Hexagonal TaV5N6 from first principles

TaV5N6 was modelled from NbW5N6 (P-6m2; itself made from WN by substitution) by replacing Nb by Ta, then replacing W by V.

GPAW relaxed the cell in PBE, with GPAW's PBE PAW data sets, plane waves to 850 eV, Gaussian smearing of 0.1 eV. That geometry also served for LAK (VASP). A copy was also relaxed with the machine-learned potential PET-OMat-S.

Computing times, on virtual CPUs of a shared server
Method | k-points | One run
PBE (GPAW) | 12×12×2 | 2.3 min on 8 CPUs
LAK (VASP) | 12×12×2 | not given
PET-OMat-S | n/a | under 1 s on 1 CPU
One run is the wall time to compute the 12-atom cell from scratch, at fixed geometry with those k-points, plus any analysis of its bands, orbitals and charges, which differs between methods.

The density of states is a broadened average over interpolated bands, and can be 20% or more from the value at the Fermi level itself.

The crystal is hexagonal (P-6m2). Its primitive cell in extended XYZ format, in Å:
12
Lattice="-1.397 2.4198 0 -1.397 -2.4198 0 0 0 16.1697" pbc="T T T"
N -1.397 0.807 12.203
N -1.397 0.807 14.848
N -1.397 0.807 1.322
N -1.397 0.807 3.967
N -1.397 0.807 6.603
N -1.397 0.807 9.566
Ta 0 0 8.085
V 0 0 13.527
V 0 0 0
V 0 0 2.642
V 0 0 5.282
V 0 0 10.888

Property | Method and value
Formation energy (eV/atom) | PBE gives −1.086, PET-OMat-S gives −1.189
Volume per atom (Å³) | PBE gives 9.11, PET-OMat-S gives 9.04
Bulk modulus (GPa) | PET-OMat-S gives 345
Density of states within 0.4 eV of E_F (states/eV per atom) | PBE gives 0.20, LAK gives 0.14

It has no band gap in PBE, and the states at the Fermi level are mainly V d.

At 0 K, PET-OMat-S finds no imaginary vibration in a supercell of 48 atoms.